Crystal record: Sr2NiO4 (Fd-3m)

The starting structure is a calculated one from the Open Quantum Materials Database.

We optimised the atoms and lattice with plane-wave PBEsol in GPAW, keeping the symmetry. We then ran MS1 (VASP) on the result. For comparison we relaxed it with the machine-learned potential SevenNet-l3i5 and r2SCAN (VASP).

Computing times, on virtual CPUs of a shared AMD EPYC server
Method | k-points | One run
PBEsol (GPAW) | 5×5×5 | 15 min on 8 CPUs
r2SCAN (VASP) | 5×5×5 | not given
MS1 (VASP) | 5×5×5 | not given
M05 (VASP) | 3×3×3 | not given
HSE06 (VASP) | 3×3×3 | not given
SevenNet-l3i5 | n/a | under 1 s on 1 CPU
One run is the wall time to compute the 14-atom cell from scratch, at fixed geometry with those k-points, plus any analysis of its bands, orbitals and charges, which differs between methods.

A machine-learned potential finds that this structure, once disturbed, distorts and gains at least 195 meV per atom. PBEsol often misses the gap of magnetic compounds like this one. MS1 is a meta-GGA “made simple”, with one fitted parameter. Bulk Sr2NiO4 was computed with parallel spins. At its relaxed geometry under PBEsol, one antiparallel start ends about 35 meV per magnetic atom higher, and no other order was tried.

{"space_group": "Fd-3m (No. 227, origin choice 1)", "abc_angstrom": [9.455, 9.455, 9.455], "angles": [90, 90, 90], "sites": [["O", "32e", 0.113, 0.113, 0.387], ["Ni", "8b", 0, 0, 0.5], ["Sr", "16c", 0.125, 0.125, 0.125]]}

Sr has 6 O at 2.48 Å; Ni has 4 O at 1.85 Å.

At 0 K, SevenNet-l3i5 finds it unstable, with imaginary vibration at the zone centre (down to 41i cm⁻¹).

Formation energy (eV/atom): PBEsol gives −1.589, r2SCAN gives −1.821
Spin moment per atom (μB): PBEsol gives 0.57, r2SCAN gives 0.57, MS1 gives 0.29
Volume per atom (Å³): PBEsol gives 15.10, SevenNet-l3i5 gives 15.82, r2SCAN gives 15.32
Bulk modulus (GPa): SevenNet-l3i5 gives 92

It has no band gap in PBEsol. PBEsol+DMFT in the program w2dynamics has no result, as its self-consistent loop didn't settle.